Relaxed structures from a DFT study of Ge on La's site in La2O3 (Ia-3)

They can include metastable forms and reference structures, such as a clean host or a free molecule. Learned potentials proposed many of the starting structures, and made any amorphous part.

A periodic cell (GeLa63O96, charge -1), relaxed in r2SCAN:
160
Lattice="-11.3787 -11.3787 0 -11.3787 0 -11.3787 0 -11.3787 -11.3787" pbc="T T T"
O -12.969 -12.616 -21.745
O -15.889 -15.449 -21.315
O -18.498 -18.19 -21.174
La -14.54 -17.048 -19.929
La -13.939 -11.379 -19.884
La -17.078 -14.233 -19.599
La -11.355 -8.55 -19.6
O -18.526 -15.924 -18.665
O -15.619 -12.555 -18.66
O -12.575 -12.956 -18.557
O -9.91 -10.203 -18.643
O -18.184 -21.134 -18.498
O -15.891 -18.633 -18.531
O -21.174 -18.55 -18.255
O -15.488 -15.603 -18.241
O -12.97 -9.921 -18.246
La -14.212 -19.582 -17.066
La -17.064 -17.066 -17.066
La -19.925 -14.565 -17.09
La -14.227 -13.906 -17.071
La -11.373 -11.386 -17.092
La -8.522 -8.858 -17.071
O -15.45 -21.288 -15.873
O -18.653 -18.518 -15.905
O -12.967 -15.623 -15.911
O -9.802 -12.843 -15.933
O -15.5 -9.923 -15.936
O -12.52 -18.687 -15.584
O -18.228 -15.473 -15.605
O -15.903 -12.972 -15.614
O -10.222 -9.801 -15.62
O -12.548 -7.289 -15.624
O -15.598 -18.225 -15.485
O -21.293 -15.954 -15.533
O -9.911 -15.898 -15.505
O -12.836 -12.547 -15.504
O -7.149 -10.21 -15.473
La -17.067 -19.9 -14.555
La -11.377 -14.234 -14.568
La -13.872 -17.1 -14.218
La -19.582 -17.038 -14.215
La -14.55 -11.378 -14.245
La -8.87 -11.381 -14.242
La -3.159 -11.403 -14.196
La -13.904 -5.691 -14.245
La -17.062 -14.22 -13.881
La -5.704 -14.214 -13.912
La -11.382 -8.535 -13.911
La -11.314 -19.987 -13.837
O -9.945 -18.176 -12.986
O -15.589 -15.927 -12.959
O -21.31 -13.287 -13.046
O -18.455 -12.513 -12.951
O -7.165 -12.529 -12.972
O -12.834 -10.225 -12.984
O -9.917 -6.851 -12.983
O -12.531 -15.499 -12.851
O -10.224 -12.969 -12.862
O -15.884 -9.775 -12.869
O -12.569 -4.116 -12.866
O -4.53 -9.786 -12.839
O -6.847 -7.272 -12.845
O -12.829 -21.761 -12.699
O -7.271 -15.591 -12.552
O -15.443 -12.842 -12.556
O -4.142 -12.836 -12.552
O -9.791 -9.919 -12.558
O -12.969 -7.159 -12.571
O -12.967 -18.583 -12.524
O -18.617 -15.607 -12.515
La -8.509 -19.596 -11.408
La -11.376 -17.083 -11.386
La -14.218 -14.561 -11.389
La -8.542 -13.898 -11.396
La -17.056 -11.365 -11.383
La -11.38 -11.38 -11.395
La -5.71 -11.378 -11.383
La -14.215 -8.857 -11.396
La -2.904 -8.849 -11.365
La -8.545 -8.201 -11.395
La -11.386 -5.68 -11.401
La -5.699 -5.679 -11.374
La -14.209 -3.139 -11.419
La -19.927 -13.883 -11.338
Ge -0.452 -11.176 -11.166
O -9.791 -15.613 -10.237
O -12.956 -12.848 -10.239
O -18.619 -9.886 -10.217
O -7.292 -9.918 -10.231
O -4.122 -7.154 -10.199
O -15.461 -7.131 -10.232
O -9.812 -4.3 -10.25
O -10.229 -18.666 -9.926
O -15.897 -15.491 -9.913
O -6.856 -12.968 -9.933
O -18.106 -12.913 -9.898
O -12.53 -9.803 -9.938
O -1.214 -9.833 -9.936
O -10.239 -7.297 -9.934
O -12.845 -15.917 -9.796
O -9.918 -12.547 -9.813
O -15.578 -10.186 -9.791
O -4.262 -10.217 -9.778
O -7.167 -6.86 -9.799
O -12.868 -4.489 -9.845
O -9.661 -1.482 -9.436
La -11.382 -14.231 -8.878
La -17.054 -8.514 -8.867
La -5.722 -8.534 -8.852
La -11.345 -2.834 -8.864
La -8.858 -17.077 -8.554
La -13.894 -11.386 -8.55
La -19.555 -11.381 -8.528
La -8.217 -11.385 -8.544
La -8.883 -5.705 -8.55
La -3.18 -5.686 -8.529
La -11.386 -8.544 -8.218
La -5.678 -2.835 -8.201
O -15.591 -12.53 -7.261
O -9.926 -10.228 -7.304
O -1.465 -6.88 -7.304
O -12.839 -6.84 -7.281
O -7.167 -4.532 -7.292
O -10.224 -15.505 -7.182
O -12.555 -12.991 -7.173
O -6.868 -9.806 -7.159
O -4.542 -7.278 -7.152
O -10.248 -4.138 -7.159
O -7.279 -12.857 -6.879
O -12.991 -9.911 -6.883
O -9.802 -7.173 -6.857
O -4.108 -4.236 -6.838
O -7.224 -1.453 -6.807
La -11.386 -17.083 -5.716
La -14.219 -13.898 -5.689
La -17.041 -11.362 -5.678
La -11.389 -11.394 -5.706
La -5.716 -11.4 -5.689
La -8.566 -8.894 -5.681
La -2.857 -8.212 -5.695
La -11.369 -5.718 -5.679
La -5.71 -5.696 -5.697
La -8.541 -3.167 -5.728
O -9.83 -12.867 -4.639
O -1.602 -4.259 -4.571
O -7.301 -7.162 -4.537
O -10.294 -9.815 -4.274
O -6.856 -4.098 -4.249
O -4.511 -1.573 -4.208
O -12.855 -12.524 -4.1
O -7.162 -10.251 -4.143
O -4.249 -6.86 -4.114
La -11.351 -14.236 -3.181
La -5.723 -8.552 -3.184
La -8.212 -5.68 -2.853
La -8.868 -11.448 -2.817
O -4.216 -4.496 -1.603
O -9.49 -9.705 -1.468
O -6.819 -7.233 -1.478
La -5.672 -5.669 -0.015

A periodic cell (GeLa63O96, atomic moments summing to 0.8 μB), relaxed in r2SCAN:
160
Lattice="-11.3787 -11.3787 0 -11.3787 0 -11.3787 0 -11.3787 -11.3787" pbc="T T T"
O -12.899 -12.609 -21.832
O -15.894 -15.457 -21.321
O -18.505 -18.202 -21.171
La -14.54 -17.048 -19.925
La -13.941 -11.388 -19.846
La -17.078 -14.236 -19.597
La -11.328 -8.534 -19.582
O -18.527 -15.918 -18.664
O -15.61 -12.542 -18.662
O -12.583 -12.955 -18.58
O -9.909 -10.201 -18.632
O -18.196 -21.141 -18.501
O -15.888 -18.634 -18.532
O -21.173 -18.551 -18.252
O -12.981 -9.926 -18.285
O -15.488 -15.598 -18.242
La -14.211 -19.584 -17.072
La -17.063 -17.066 -17.07
La -19.921 -14.56 -17.079
La -14.228 -13.914 -17.063
La -17.099 -11.399 -17.052
La -11.367 -11.39 -17.082
La -8.519 -8.86 -17.06
O -15.454 -21.297 -15.878
O -18.642 -18.524 -15.901
O -12.968 -15.624 -15.909
O -9.805 -12.844 -15.931
O -15.492 -9.928 -15.936
O -12.519 -18.682 -15.586
O -18.224 -15.477 -15.605
O -15.902 -12.977 -15.613
O -10.224 -9.812 -15.616
O -12.544 -7.295 -15.627
O -15.596 -18.228 -15.487
O -21.293 -15.943 -15.519
O -9.913 -15.9 -15.497
O -12.836 -12.547 -15.509
O -7.142 -10.212 -15.47
La -17.06 -19.899 -14.554
La -11.379 -14.235 -14.564
La -13.876 -17.1 -14.221
La -19.581 -17.044 -14.218
La -14.55 -11.379 -14.235
La -8.865 -11.383 -14.236
La -3.18 -11.429 -14.224
La -13.894 -5.707 -14.249
La -17.066 -14.221 -13.88
La -5.708 -14.225 -13.905
La -11.374 -8.536 -13.905
La -11.312 -19.968 -13.842
O -9.945 -18.207 -12.991
O -15.593 -15.931 -12.959
O -21.398 -13.205 -12.998
O -18.478 -12.516 -12.954
O -7.153 -12.526 -12.963
O -12.83 -10.227 -12.98
O -9.911 -6.849 -12.97
O -10.215 -12.976 -12.859
O -15.887 -9.783 -12.864
O -12.568 -4.13 -12.869
O -12.531 -15.512 -12.849
O -4.476 -9.771 -12.831
O -6.838 -7.276 -12.839
O -12.781 -21.874 -12.674
O -7.272 -15.598 -12.552
O -15.45 -12.847 -12.552
O -9.785 -9.923 -12.553
O -12.957 -7.163 -12.56
O -12.971 -18.616 -12.527
O -18.63 -15.606 -12.523
O -4.135 -12.842 -12.546
La -8.519 -19.605 -11.393
La -11.376 -17.079 -11.381
La -14.218 -14.564 -11.388
La -19.94 -13.865 -11.356
La -8.538 -13.898 -11.39
La -17.056 -11.374 -11.38
La -11.379 -11.386 -11.393
La -5.705 -11.382 -11.381
La -14.216 -8.864 -11.39
La -2.922 -8.825 -11.351
La -8.538 -8.206 -11.392
La -11.379 -5.683 -11.395
La -5.706 -5.669 -11.374
La -14.224 -3.182 -11.445
Ge -0.562 -11.216 -11.199
O -9.793 -15.617 -10.24
O -12.953 -12.853 -10.233
O -18.622 -9.894 -10.214
O -7.268 -9.92 -10.228
O -4.112 -7.162 -10.209
O -15.462 -7.134 -10.229
O -9.805 -4.277 -10.23
O -1.08 -9.905 -9.992
O -10.231 -18.663 -9.92
O -15.895 -15.491 -9.911
O -6.841 -12.958 -9.933
O -18.146 -12.923 -9.9
O -12.525 -9.807 -9.934
O -10.229 -7.289 -9.93
O -12.84 -15.922 -9.798
O -9.911 -12.55 -9.808
O -15.581 -10.198 -9.792
O -4.211 -10.205 -9.774
O -7.159 -6.863 -9.791
O -12.864 -4.461 -9.841
O -9.762 -1.355 -9.558
La -11.378 -14.231 -8.873
La -17.051 -8.523 -8.864
La -11.319 -2.843 -8.867
La -5.72 -8.532 -8.843
La -8.853 -17.071 -8.552
La -19.567 -11.382 -8.538
La -13.891 -11.385 -8.547
La -8.212 -11.385 -8.541
La -8.87 -5.705 -8.542
La -3.174 -5.683 -8.526
La -11.381 -8.544 -8.217
La -5.684 -2.834 -8.206
O -15.593 -12.536 -7.262
O -9.919 -10.228 -7.294
O -1.456 -6.881 -7.305
O -12.835 -6.838 -7.284
O -7.159 -4.532 -7.284
O -10.217 -15.502 -7.176
O -12.547 -12.986 -7.167
O -6.86 -9.806 -7.154
O -4.538 -7.274 -7.157
O -10.235 -4.12 -7.161
O -7.275 -12.855 -6.876
O -12.979 -9.912 -6.876
O -9.796 -7.169 -6.854
O -4.104 -4.233 -6.845
O -7.242 -1.456 -6.819
La -11.382 -17.073 -5.709
La -14.216 -13.901 -5.695
La -17.05 -11.364 -5.692
La -11.382 -11.39 -5.703
La -8.556 -8.889 -5.678
La -2.86 -8.21 -5.7
La -11.369 -5.717 -5.681
La -5.702 -5.694 -5.695
La -8.535 -3.172 -5.715
O -9.824 -12.859 -4.612
O -1.6 -4.258 -4.567
O -7.292 -7.159 -4.538
O -10.276 -9.805 -4.247
O -6.853 -4.102 -4.239
O -4.513 -1.57 -4.203
O -12.857 -12.52 -4.103
O -7.164 -10.242 -4.125
O -4.239 -6.865 -4.119
La -11.357 -14.228 -3.178
La -5.713 -8.552 -3.184
La -8.211 -5.69 -2.855
La -8.891 -11.429 -2.801
O -4.214 -4.509 -1.598
O -6.836 -7.254 -1.475
O -9.613 -9.772 -1.345
La -5.683 -5.69 -0.01

A periodic cell (GeLa31O48, charge +1), relaxed in r2SCAN:
80
Lattice="0 0 -11.3787 0 11.3787 0 11.3787 0 0" pbc="T T T"
La 8.635 2.399 -11.341
La 2.863 3.181 -11.331
O 1.565 7.259 -10.257
O 10.66 1.254 -10.185
O 4.166 1.462 -10.229
O 7.332 4.168 -10.245
O 1.211 10.628 -10.157
O 9.538 9.696 -10.022
O 1.182 4.155 -9.917
O 6.821 7.236 -9.928
O 4.405 9.793 -9.948
O 7.232 1.136 -9.816
O 4.235 4.519 -9.788
O 9.951 6.79 -9.809
La 11.312 8.589 -8.963
La 5.738 2.837 -8.875
La 3.145 0.054 -8.57
La 8.223 5.665 -8.552
La 2.507 5.746 -8.541
La 8.905 11.291 -8.549
La 0.075 2.807 -8.243
La 5.67 8.526 -8.221
O 9.949 4.488 -7.302
O 4.223 6.863 -7.27
O 7.153 10.207 -7.276
O 1.492 1.162 -7.239
O 4.521 1.565 -7.182
O 6.871 4.088 -7.162
O 1.146 7.297 -7.175
O 10.275 9.789 -7.129
O 9.862 1.461 -6.924
O 1.598 4.216 -6.882
O 7.274 7.148 -6.875
O 4.071 9.935 -6.884
La 2.88 2.529 -5.683
La 8.564 3.142 -5.724
La 0.006 5.693 -5.705
La 5.704 5.685 -5.701
La 2.831 8.218 -5.687
La 8.536 8.841 -5.7
La 0.01 11.376 -5.695
La 5.696 11.365 -5.691
O 7.329 1.421 -4.51
O 4.143 4.215 -4.529
O 9.8 7.151 -4.512
O 1.608 9.933 -4.423
O 1.186 1.605 -4.174
O 10.236 4.065 -4.217
O 4.513 7.261 -4.24
O 6.872 9.785 -4.211
O 4.239 1.162 -4.082
O 7.176 4.498 -4.134
O 1.447 6.871 -4.083
O 9.92 10.209 -4.142
La 5.744 2.832 -3.171
La 11.325 8.566 -3.14
La 3.169 5.665 -2.861
La 8.862 5.656 -2.862
La 2.483 0.06 -2.837
La 8.255 11.295 -2.82
La 11.371 2.827 -2.48
La 5.655 8.511 -2.528
O 1.465 4.44 -1.603
O 7.114 6.811 -1.631
O 4.158 10.237 -1.593
O 4.531 4.066 -1.459
O 10.231 7.227 -1.475
O 10.202 0.824 -1.366
O 7.001 1.563 -1.448
O 0.824 10.15 -1.33
O 9.8 4.131 -1.168
O 4.035 7.172 -1.171
O 7.221 9.888 -1.173
O 1.468 1.389 -0.884
Ge 0.235 0.224 -0.133
La 2.765 8.957 -0.056
La 0.003 5.683 -0.007
La 5.689 5.673 -0.014
La 8.514 8.174 -0.009
La 5.707 11.364 -0.006

A periodic cell (GeLa31O48, charge +1), relaxed in HSE06:
80
Lattice="0 0 -11.3787 0 11.3787 0 11.3787 0 0" pbc="T T T"
La 0.019 5.679 -11.375
La 2.837 3.171 -11.278
O 10.296 10.31 -10.759
O 4.114 1.457 -10.214
O 7.254 4.231 -10.223
O 1.636 7.175 -10.182
O 1.504 10.344 -9.996
O 1.191 4.153 -9.875
O 6.887 7.288 -9.945
O 4.505 9.753 -9.904
O 7.136 1.101 -9.812
O 4.207 4.491 -9.815
O 9.95 7.005 -9.781
O 9.958 1.916 -9.703
La 5.728 2.83 -8.875
La 0.091 8.527 -8.878
La 8.967 0.13 -8.603
La 3.206 0.04 -8.523
La 2.547 5.684 -8.491
La 8.222 5.69 -8.543
La 11.375 2.877 -8.187
La 5.723 8.539 -8.201
O 4.249 6.856 -7.253
O 10.268 9.841 -7.29
O 7.193 10.246 -7.317
O 1.474 1.133 -7.246
O 4.517 1.581 -7.161
O 6.876 4.103 -7.163
O 9.929 4.566 -7.243
O 1.179 7.328 -7.166
O 7.294 7.147 -6.873
O 4.095 9.912 -6.859
O 9.801 1.437 -6.794
O 1.616 4.253 -6.801
La 8.55 8.893 -5.762
La 0.003 0.006 -5.679
La 2.845 2.495 -5.663
La 8.534 3.177 -5.663
La 0.009 5.694 -5.676
La 5.709 5.673 -5.689
La 2.882 8.192 -5.657
La 5.702 11.365 -5.709
O 7.225 1.461 -4.558
O 4.111 4.199 -4.517
O 9.81 7.174 -4.526
O 1.624 9.911 -4.42
O 6.843 9.745 -4.29
O 10.241 4.117 -4.206
O 4.531 7.229 -4.217
O 9.923 10.192 -4.164
O 4.179 1.11 -4.072
O 1.187 1.546 -4.132
O 7.16 4.522 -4.09
O 1.46 6.852 -4.073
La 5.681 2.812 -3.169
La 11.33 8.508 -3.19
La 8.186 0.01 -2.865
La 3.176 5.629 -2.838
La 8.878 5.683 -2.849
La 2.49 11.347 -2.835
La 5.715 8.513 -2.554
La 11.281 2.821 -2.489
O 9.645 1.442 -1.887
O 7.211 6.883 -1.558
O 4.184 10.151 -1.61
O 6.73 1.518 -1.473
O 1.484 4.431 -1.509
O 10.224 7.263 -1.469
O 4.496 4.064 -1.434
O 1.067 9.751 -1.296
O 4.149 7.103 -1.184
O 7.265 9.89 -1.157
O 9.814 4.299 -1.119
O 1.133 1.013 -0.695
La 8.556 8.223 -0.079
La 8.549 2.495 -0.038
La 5.728 5.653 -0.009
La 2.992 8.762 -0.003
Ge 0.483 10.88 -0.008
La 5.698 11.37 -0.009

A periodic cell (GeLa31O48, net moment 1 μB), relaxed in HSE06:
80
Lattice="0 0 -11.3787 0 11.3787 0 11.3787 0 0" pbc="T T T"
La 5.68 0.005 -11.375
La 8.443 2.568 -11.365
La 5.675 5.712 -11.376
La 2.808 8.891 -11.365
Ge 10.761 0.178 -11.194
O 9.848 10.165 -10.46
O 4.133 1.484 -10.213
O 7.284 4.246 -10.208
O 1.572 7.087 -10.246
O 10.28 1.479 -10.007
O 1.142 4.083 -9.931
O 6.873 7.294 -9.931
O 4.624 9.844 -9.914
O 7.18 1.212 -9.768
O 4.244 4.546 -9.784
O 9.893 6.913 -9.844
O 1.646 9.982 -9.546
La 0.064 8.527 -8.869
La 5.668 2.865 -8.839
La 2.511 5.675 -8.554
La 8.808 0 -8.467
La 8.213 5.727 -8.535
La 3.189 11.363 -8.538
La 0.053 2.846 -8.202
La 5.68 8.54 -8.21
O 1.469 1.177 -7.27
O 9.93 4.516 -7.307
O 4.221 6.844 -7.29
O 7.154 10.222 -7.266
O 6.866 4.131 -7.155
O 1.143 7.244 -7.18
O 10.156 9.786 -7.217
O 4.545 1.609 -7.118
O 9.761 1.466 -6.93
O 1.577 4.196 -6.877
O 7.264 7.16 -6.858
O 4.138 9.912 -6.838
La 5.672 0.002 -5.672
La 2.834 2.491 -5.666
La 8.538 3.18 -5.7
La 0.003 5.664 -5.689
La 5.68 5.69 -5.694
La 2.834 8.198 -5.721
La 8.535 8.845 -5.688
La 0.011 11.358 -5.717
O 9.772 7.108 -4.562
O 1.539 9.901 -4.635
O 7.295 1.453 -4.525
O 4.099 4.229 -4.526
O 1.092 1.554 -4.257
O 10.229 4.067 -4.224
O 1.471 6.827 -4.152
O 4.526 7.283 -4.235
O 6.872 9.8 -4.207
O 4.225 1.149 -4.115
O 7.149 4.515 -4.122
O 9.905 10.229 -4.125
La 5.673 2.842 -3.189
La 0.029 8.519 -3.19
La 8.882 5.648 -2.865
La 8.189 11.323 -2.859
La 3.178 5.716 -2.844
La 2.483 11.333 -2.807
La 0.08 2.799 -2.465
La 5.665 8.539 -2.502
O 1.387 9.535 -1.653
O 1.436 4.559 -1.616
O 7.173 6.857 -1.583
O 4.276 10.258 -1.565
O 6.918 1.621 -1.477
O 4.555 4.128 -1.47
O 10.194 7.224 -1.495
O 1.794 1.627 -1.381
O 9.969 0.88 -1.291
O 9.795 4.136 -1.172
O 4.133 7.157 -1.15
O 7.266 9.909 -1.181
La 8.529 8.179 -0.074
La 2.862 3.159 -0.027
La 0.002 5.69 -0.013

A periodic cell (GeLa31O48, charge -1), relaxed in HSE06:
80
Lattice="0 0 -11.3787 0 11.3787 0 11.3787 0 0" pbc="T T T"
La 5.678 0.009 -11.375
La 8.477 2.538 -11.376
La 2.812 8.872 -11.355
Ge 10.89 0.198 -11.18
O 9.774 10.127 -10.356
O 1.563 7.07 -10.256
O 4.117 1.486 -10.217
O 7.276 4.251 -10.205
O 10.165 1.542 -9.949
O 1.137 4.073 -9.933
O 6.876 7.296 -9.927
O 4.64 9.837 -9.911
O 7.14 1.202 -9.773
O 4.243 4.553 -9.793
O 9.89 6.887 -9.839
O 1.705 9.894 -9.461
La 5.67 2.865 -8.853
La 0.035 8.537 -8.863
La 2.499 5.668 -8.562
La 8.815 0.006 -8.512
La 8.208 5.713 -8.54
La 3.192 11.357 -8.533
La 0.02 2.825 -8.218
La 5.69 8.541 -8.207
O 1.464 1.17 -7.285
O 9.921 4.512 -7.301
O 4.218 6.837 -7.292
O 7.151 10.212 -7.261
O 1.132 7.223 -7.177
O 10.164 9.782 -7.189
O 4.548 1.609 -7.123
O 6.855 4.124 -7.149
O 9.768 1.465 -6.894
O 1.575 4.192 -6.876
O 7.264 7.152 -6.852
O 4.15 9.909 -6.828
La 5.688 0.001 -5.676
La 2.829 2.486 -5.678
La 8.535 3.174 -5.695
La 0.001 5.656 -5.695
La 5.68 5.689 -5.691
La 2.829 8.193 -5.735
La 8.53 8.853 -5.684
La 0 11.36 -5.718
O 1.544 9.892 -4.655
O 9.777 7.107 -4.565
O 7.293 1.459 -4.517
O 4.09 4.228 -4.53
O 1.088 1.556 -4.278
O 10.225 4.064 -4.226
O 1.472 6.818 -4.162
O 4.525 7.285 -4.238
O 6.867 9.802 -4.212
O 4.229 1.14 -4.127
O 7.141 4.52 -4.113
O 9.907 10.224 -4.115
La 5.667 2.84 -3.188
La 0.034 8.515 -3.194
La 8.879 5.66 -2.861
La 3.18 5.721 -2.842
La 2.498 11.322 -2.822
La 8.214 11.352 -2.829
La 0.068 2.786 -2.468
La 5.678 8.545 -2.504
O 1.447 9.473 -1.692
O 1.439 4.585 -1.612
O 7.173 6.862 -1.587
O 4.286 10.253 -1.57
O 6.87 1.609 -1.479
O 1.876 1.677 -1.468
O 4.561 4.141 -1.474
O 10.197 7.244 -1.492
O 9.92 1.015 -1.343
O 9.786 4.173 -1.175
O 7.27 9.917 -1.185
O 4.141 7.158 -1.144
La 2.86 3.168 -0.037
La 5.69 5.715 -0.001
La 11.371 5.683 -0.02
La 8.549 8.219 -0.046

A periodic cell (GeLa31O48, charge +1), relaxed in DD-RSH-CAM:
80
Lattice="0 0 -11.3787 0 11.3787 0 11.3787 0 0" pbc="T T T"
La 3.006 8.763 -11.376
La 2.845 3.189 -11.272
O 10.337 10.308 -10.757
O 4.117 1.463 -10.207
O 7.245 4.236 -10.221
O 1.638 7.177 -10.18
O 1.517 10.327 -10.01
O 1.193 4.157 -9.87
O 6.886 7.283 -9.942
O 4.51 9.753 -9.902
O 7.133 1.105 -9.814
O 4.207 4.492 -9.815
O 9.951 7.006 -9.787
O 9.938 1.936 -9.682
La 5.732 2.83 -8.878
La 0.087 8.521 -8.887
La 8.969 0.143 -8.591
La 3.209 0.04 -8.525
La 2.538 5.692 -8.493
La 8.215 5.692 -8.541
La 11.372 2.888 -8.179
La 5.721 8.541 -8.194
O 10.263 9.841 -7.294
O 7.188 10.244 -7.302
O 1.473 1.141 -7.249
O 4.516 1.577 -7.164
O 6.876 4.11 -7.162
O 9.927 4.569 -7.234
O 4.248 6.855 -7.248
O 1.176 7.324 -7.169
O 7.289 7.146 -6.871
O 4.098 9.913 -6.86
O 9.803 1.442 -6.788
O 1.616 4.259 -6.803
La 8.545 8.901 -5.755
La 0.001 0.007 -5.687
La 2.845 2.489 -5.665
La 8.529 3.183 -5.662
La 0.01 5.692 -5.672
La 5.706 5.673 -5.685
La 2.879 8.19 -5.662
La 5.697 11.366 -5.707
O 7.217 1.462 -4.558
O 4.11 4.2 -4.514
O 9.812 7.17 -4.522
O 1.619 9.909 -4.418
O 6.837 9.751 -4.289
O 10.236 4.119 -4.202
O 4.528 7.23 -4.22
O 9.924 10.192 -4.17
O 4.174 1.113 -4.074
O 1.187 1.538 -4.135
O 7.161 4.521 -4.094
O 1.461 6.854 -4.08
La 5.676 2.811 -3.174
La 11.327 8.503 -3.197
La 8.181 0.015 -2.865
La 3.182 5.631 -2.837
La 8.883 5.68 -2.846
La 2.488 11.333 -2.841
La 5.713 8.515 -2.551
La 11.28 2.82 -2.494
O 9.623 1.471 -1.905
O 7.209 6.884 -1.558
O 4.189 10.144 -1.61
O 6.725 1.516 -1.475
O 1.485 4.428 -1.505
O 10.219 7.258 -1.475
O 4.5 4.074 -1.434
O 1.083 9.729 -1.288
O 4.155 7.104 -1.185
O 7.265 9.891 -1.16
O 9.822 4.303 -1.12
O 1.129 0.963 -0.711
La 8.549 8.211 -0.087
La 8.55 2.502 -0.032
La 0.024 5.679 -0.001
La 5.729 5.656 -0.008
Ge 0.509 10.846 -0.012
La 5.701 11.375 -0.009

A periodic cell (GeLa31O48, net moment 1 μB), relaxed in DD-RSH-CAM:
80
Lattice="0 0 -11.3787 0 11.3787 0 11.3787 0 0" pbc="T T T"
La 8.428 2.577 -11.372
La 5.668 5.719 -11.373
La 2.814 8.887 -11.361
La 5.679 11.375 -11.374
Ge 10.703 0.195 -11.179
O 9.832 10.187 -10.448
O 4.136 1.484 -10.215
O 7.274 4.248 -10.213
O 1.564 7.079 -10.246
O 10.246 1.481 -10.005
O 1.142 4.077 -9.93
O 6.88 7.29 -9.932
O 4.633 9.85 -9.907
O 7.175 1.22 -9.77
O 4.244 4.543 -9.788
O 9.895 6.917 -9.846
O 1.664 9.948 -9.523
La 0.069 8.521 -8.855
La 5.666 2.866 -8.84
La 2.509 5.671 -8.559
La 8.208 5.721 -8.538
La 3.189 11.361 -8.54
La 8.796 0.008 -8.449
La 0.05 2.848 -8.198
La 5.683 8.536 -8.205
O 1.464 1.178 -7.269
O 9.93 4.514 -7.3
O 4.221 6.844 -7.288
O 7.152 10.22 -7.259
O 6.866 4.134 -7.153
O 1.148 7.239 -7.182
O 10.153 9.792 -7.213
O 4.546 1.602 -7.121
O 9.76 1.466 -6.929
O 1.573 4.19 -6.883
O 7.267 7.157 -6.863
O 4.142 9.911 -6.842
La 5.668 0.001 -5.671
La 2.839 2.481 -5.672
La 8.535 3.183 -5.698
La 0.007 5.666 -5.693
La 5.682 5.694 -5.694
La 2.838 8.191 -5.722
La 8.534 8.846 -5.687
La 0.014 11.362 -5.704
O 9.781 7.108 -4.566
O 1.536 9.896 -4.645
O 7.287 1.452 -4.523
O 4.102 4.227 -4.526
O 1.097 1.557 -4.261
O 10.231 4.076 -4.231
O 1.472 6.828 -4.158
O 4.526 7.281 -4.231
O 6.875 9.806 -4.204
O 4.228 1.149 -4.12
O 7.149 4.515 -4.124
O 9.901 10.226 -4.124
La 5.674 2.845 -3.193
La 0.035 8.521 -3.194
La 8.891 5.651 -2.873
La 8.183 11.322 -2.859
La 3.186 5.717 -2.847
La 2.487 11.327 -2.81
La 0.096 2.813 -2.468
La 5.669 8.54 -2.493
O 1.416 9.513 -1.665
O 1.438 4.565 -1.615
O 7.179 6.858 -1.575
O 4.282 10.255 -1.561
O 6.916 1.622 -1.476
O 4.555 4.134 -1.469
O 10.195 7.218 -1.496
O 1.817 1.644 -1.412
O 9.957 0.885 -1.273
O 9.796 4.134 -1.182
O 4.137 7.157 -1.154
O 7.269 9.908 -1.185
La 8.53 8.174 -0.077
La 2.864 3.162 -0.03
La 0.001 5.684 -0.013

A periodic cell (GeLa31O48, charge -1), relaxed in DD-RSH-CAM:
80
Lattice="0 0 -11.3787 0 11.3787 0 11.3787 0 0" pbc="T T T"
La 5.671 0.013 -11.376
La 8.459 2.541 -11.373
La 2.82 8.868 -11.351
Ge 10.859 0.226 -11.152
O 9.763 10.187 -10.38
O 1.561 7.064 -10.263
O 4.11 1.49 -10.214
O 7.271 4.255 -10.194
O 10.142 1.535 -9.96
O 1.137 4.069 -9.937
O 6.884 7.295 -9.925
O 4.652 9.847 -9.909
O 7.121 1.217 -9.768
O 4.24 4.556 -9.796
O 9.884 6.903 -9.845
O 1.747 9.841 -9.423
La 0.041 8.535 -8.86
La 5.66 2.87 -8.847
La 2.491 5.668 -8.568
La 8.8 0.015 -8.508
La 8.206 5.715 -8.538
La 3.2 11.351 -8.53
La 0.023 2.825 -8.218
La 5.691 8.542 -8.202
O 1.464 1.172 -7.288
O 9.923 4.507 -7.3
O 4.215 6.839 -7.292
O 7.152 10.207 -7.257
O 1.126 7.218 -7.184
O 10.153 9.782 -7.2
O 4.539 1.609 -7.116
O 6.861 4.128 -7.145
O 9.768 1.47 -6.904
O 1.571 4.186 -6.888
O 7.261 7.151 -6.852
O 4.159 9.909 -6.827
La 5.69 0.002 -5.675
La 2.818 2.477 -5.673
La 8.538 3.18 -5.691
La 0.002 5.648 -5.692
La 5.675 5.685 -5.69
La 2.826 8.19 -5.742
La 8.534 8.857 -5.682
La 0.002 11.356 -5.727
O 1.535 9.891 -4.667
O 9.777 7.101 -4.564
O 7.295 1.461 -4.508
O 4.084 4.226 -4.525
O 1.074 1.544 -4.28
O 10.225 4.063 -4.217
O 1.475 6.817 -4.175
O 4.52 7.284 -4.237
O 6.877 9.805 -4.206
O 4.225 1.135 -4.137
O 7.142 4.517 -4.113
O 9.911 10.226 -4.115
La 5.659 2.838 -3.193
La 0.043 8.51 -3.203
La 8.886 5.657 -2.857
La 3.18 5.727 -2.838
La 2.505 11.313 -2.827
La 8.21 11.345 -2.824
La 0.078 2.777 -2.457
La 5.68 8.546 -2.497
O 1.491 9.438 -1.714
O 1.427 4.583 -1.615
O 7.181 6.872 -1.58
O 4.288 10.254 -1.567
O 6.873 1.611 -1.484
O 1.923 1.703 -1.521
O 4.559 4.151 -1.476
O 10.194 7.245 -1.491
O 9.912 0.992 -1.287
O 9.791 4.163 -1.18
O 7.263 9.918 -1.191
O 4.15 7.161 -1.141
La 8.544 8.222 -0.05
La 2.864 3.173 -0.045
La 5.696 5.717 -0.001
La 11.371 5.684 -0.018
